Relaxed structures: CrSb2

Films of CrSb2 with (010) faces were cut to different thicknesses. Each has the bulk's composition, and bare surfaces. The in-plane lattice was held at the bulk's, and all atoms relaxed.

CrSb2 (Pnnm), spin-polarized, not the ground state, relaxed in PBE (our DFT code):
{"group": "Pnnm", "cell": {"a": 5.966, "b": 6.895, "c": 3.458}, "sites": [["Cr", "2a", 0, 0, 0], ["Sb", "4g", 0.1822, 0.3624, 0]]}

The (010) surface of CrSb2 (Pnnm), 3.4 Å film, spin-polarized, not the ground state, relaxed in PBE (our DFT code):
3
Lattice="3.4566 0 0 0 5.9673 0 0 0 14.8972" pbc="T T F"
Sb 1.728 3.977 6.441
Cr 0 0 7.449
Sb 1.728 1.99 8.457

The (010) surface of CrSb2 (Pnnm), 3.4 Å film, spin-polarized, not the ground state, relaxed in PBEsol (VASP):
3
Lattice="3.1366 0 0 0 6.034 0 0 0 14.8972" pbc="T T F"
Sb 1.568 3.982 6.402
Cr 0 0 7.449
Sb 1.568 2.052 8.495

The (010) surface of CrSb2 (Pnnm), 6.9 Å film, spin-polarized, not the ground state, relaxed in PBE (our DFT code):
6
Lattice="3.4566 0 0 0 5.9673 0 0 0 18.3433" pbc="T T F"
Sb 1.728 4.094 6.207
Cr 0 5.845 7.568
Sb 1.728 1.996 8.18
Sb 0 4.98 10.163
Cr 1.728 2.861 10.776
Sb 0 1.11 12.136

The (010) surface of CrSb2 (Pnnm), 6.9 Å film, spin-polarized, not the ground state, relaxed in PBEsol (VASP):
6
Lattice="3.1366 0 0 0 6.034 0 0 0 18.3433" pbc="T T F"
Sb 1.568 4.117 6.183
Cr 0 5.899 7.599
Sb 1.568 2.052 8.182
Sb 0 5.069 10.161
Cr 1.568 2.882 10.744
Sb 0 1.1 12.16

The (010) surface of CrSb2 (Pnnm), 10.3 Å film, spin-polarized, not the ground state, relaxed in PBE (our DFT code):
9
Lattice="3.4566 0 0 0 5.9673 0 0 0 21.7893" pbc="T T F"
Sb 1.728 4.073 6.273
Cr 0 5.907 7.514
Sb 1.728 2.012 8.306
Sb 0 4.852 9.99
Cr 1.728 2.984 10.895
Sb 0 1.115 11.799
Sb 1.728 3.955 13.483
Cr 0 0.06 14.276
Sb 1.728 1.895 15.516

The (010) surface of CrSb2 (Pnnm), 10.3 Å film, spin-polarized, not the ground state, relaxed in PBEsol (VASP):
9
Lattice="3.1366 0 0 0 6.034 0 0 0 21.7893" pbc="T T F"
Sb 1.568 4.074 6.298
Cr 0 5.997 7.512
Sb 1.568 2.058 8.352
Sb 0 4.943 9.965
Cr 1.568 3.017 10.895
Sb 0 1.091 11.824
Sb 1.568 3.976 13.437
Cr 0 0.037 14.278
Sb 1.568 1.96 15.491

The (010) surface of CrSb2 (Pnnm), 13.8 Å film, spin-polarized, not the ground state, relaxed in PBE (our DFT code):
12
Lattice="3.4566 0 0 0 5.9673 0 0 0 25.2353" pbc="T T F"
Sb 1.728 4.043 6.265
Cr 0 5.873 7.526
Sb 1.728 1.987 8.305
Sb 0 4.881 10.03
Cr 1.728 2.973 10.874
Sb 0 1.13 11.879
Sb 1.728 4.113 13.356
Cr 0 5.957 14.361
Sb 1.728 1.898 15.205
Sb 0 4.971 16.93
Cr 1.728 2.889 17.709
Sb 0 1.059 18.971

The (010) surface of CrSb2 (Pnnm), 13.8 Å film, spin-polarized, not the ground state, relaxed in PBEsol (VASP):
12
Lattice="3.1366 0 0 0 6.034 0 0 0 25.2353" pbc="T T F"
Sb 1.568 4.056 6.326
Cr 0 5.974 7.559
Sb 1.568 2.042 8.386
Sb 0 4.938 10.017
Cr 1.568 2.999 10.898
Sb 0 1.11 11.907
Sb 1.568 4.127 13.329
Cr 0 6.016 14.338
Sb 1.568 1.921 15.218
Sb 0 5.059 16.849
Cr 1.568 2.957 17.676
Sb 0 1.039 18.91
